Computed properties of V2Mo13 (P-1)

The starting structure is a calculated one from the Open Quantum Materials Database.

How was it computed?
We optimised the atoms and lattice with plane-wave r2SCAN in our DFT code, keeping the symmetry. We then ran the hybrid HSE06 (our DFT code) on the result. For comparison we relaxed it with PBEsol (our DFT code).

Computing times, on virtual CPUs of a shared AMD EPYC server
Method | k-points | One run
r2SCAN (our DFT code) | 6×5×5 | 95 s on 2 CPUs
r2SCAN (VASP) | 6×5×5 | not given
PBEsol (our DFT code) | 6×5×5 | 2.1 min on 1 CPU
r2SCAN+SOC (our DFT code) | 6×5×5 | 1.7 min on 6 CPUs
HSE06 (our DFT code) | 6×5×5 | 96 s on 8 CPUs
HSE12s (our DFT code) | 6×5×5 | 89 s on 8 CPUs
One run is the wall time to compute the 15-atom cell from scratch, at fixed geometry with those k-points, plus any analysis of its bands, orbitals and charges, which differs between methods.

HSE06 tends to make a metal's bands too wide and its moments too large, so a GGA is often nearer to measurement. The density of states is a broadened average over interpolated bands, and can be 20% or more from the value at the Fermi level itself.

What does the calculation predict?
Property | r2SCAN | HSE06 | PBEsol
Formation energy (eV/atom) | −0.065 | n/a | −0.063
Volume per atom (Å³) | 15.30 | n/a | 14.99
Bulk modulus (GPa) | n/a | n/a | 270
Density of states within 0.4 eV of E_F (states/eV per atom) | 0.53 | 0.41 | 0.57
Shear modulus (GPa) | n/a | n/a | 117

It has no band gap in r2SCAN, and the states at the Fermi level are mainly Mo d. It has none in HSE06 or HSE12s either.

What is known of its stability?
At 0 K, PBEsol finds no imaginary vibration at the zone centre.

Where are the atoms?
The crystal is triclinic (P-1). Its primitive cell in POSCAR format:
V2Mo13
1.0
5.1836 -0.0049 -0.006
0.9365 6.9382 -0.007
0.9342 2.6966 6.3776
V Mo
2 13
Direct
0.1319 0.4665 0.802
0.8681 0.5335 0.198
0 0 0
0.0654 0.7312 0.4013
0.9346 0.2688 0.5987
0.1989 0.2026 0.198
0.8011 0.7974 0.802
0.2656 0.9312 0.6004
0.7344 0.0688 0.3996
0.3318 0.6646 0.001
0.6682 0.3355 0.999
0.399 0.4011 0.4
0.601 0.5989 0.6
0.4658 0.1347 0.8002
0.5342 0.8653 0.1998